Relaxed structures: YB12

Films of YB12 with (001) faces were cut to different thicknesses. Each has the bulk's composition, and bare surfaces. The in-plane lattice was held at the bulk's, and all atoms relaxed.

The (001) surface of YB12 (Fm-3m), 3.7 Å film, relaxed in PBEsol (GPAW):
13
Lattice="5.2728 0 0 0 5.2728 0 0 0 15.519" pbc="T T F"
B 0.825 0.825 6.534
B 4.448 0.825 6.534
B 0.825 4.448 6.534
B 4.448 4.448 6.534
B 1.807 0 7.759
B 3.466 0 7.759
B 0 1.807 7.759
Y 2.636 2.636 7.759
B 0 3.466 7.759
B 0.825 0.825 8.985
B 4.448 0.825 8.985
B 0.825 4.448 8.985
B 4.448 4.448 8.985

The (001) surface of YB12 (Fm-3m), 7.5 Å film, relaxed in PBEsol (GPAW):
26
Lattice="5.2728 0 0 0 5.2728 0 0 0 19.2491" pbc="T T F"
B 0.83 0.83 6.62
B 4.443 0.83 6.62
B 0.83 4.443 6.62
B 4.443 4.443 6.62
B 1.812 0 7.77
B 3.461 0 7.77
B 0 1.812 7.77
Y 2.636 2.636 7.817
B 0 3.461 7.77
B 0.881 0.881 9.039
B 4.392 0.881 9.039
B 0.881 4.392 9.039
B 4.392 4.392 9.039
B 1.755 1.755 10.21
B 3.518 1.755 10.21
B 1.755 3.518 10.21
B 3.518 3.518 10.21
Y 0 0 11.432
B 2.636 0.825 11.479
B 0.825 2.636 11.479
B 4.448 2.636 11.479
B 2.636 4.448 11.479
B 1.807 1.807 12.629
B 3.466 1.807 12.629
B 1.807 3.466 12.629
B 3.466 3.466 12.629

The (001) surface of YB12 (Fm-3m), 11.2 Å film, relaxed in PBEsol (GPAW):
39
Lattice="5.2728 0 0 0 5.2728 0 0 0 22.9792" pbc="T T F"
B 0.827 0.827 6.623
B 4.446 0.827 6.623
B 0.827 4.446 6.623
B 4.446 4.446 6.623
B 1.812 0 7.773
B 3.461 0 7.773
B 0 1.812 7.773
Y 2.636 2.636 7.828
B 0 3.461 7.773
B 0.883 0.883 9.034
B 4.389 0.883 9.034
B 0.883 4.389 9.034
B 4.389 4.389 9.034
B 1.751 1.751 10.219
B 3.522 1.751 10.219
B 1.751 3.522 10.219
B 3.522 3.522 10.219
Y 0 0 11.49
B 2.636 0.852 11.49
B 0.852 2.636 11.49
B 4.42 2.636 11.49
B 2.636 4.42 11.49
B 1.751 1.751 12.76
B 3.522 1.751 12.76
B 1.751 3.522 12.76
B 3.522 3.522 12.76
B 0.883 0.883 13.945
B 4.389 0.883 13.945
B 0.883 4.389 13.945
B 4.389 4.389 13.945
B 1.812 0 15.206
B 3.461 0 15.206
B 0 1.812 15.206
Y 2.636 2.636 15.152
B 0 3.461 15.206
B 0.827 0.827 16.356
B 4.446 0.827 16.356
B 0.827 4.446 16.356
B 4.446 4.446 16.356
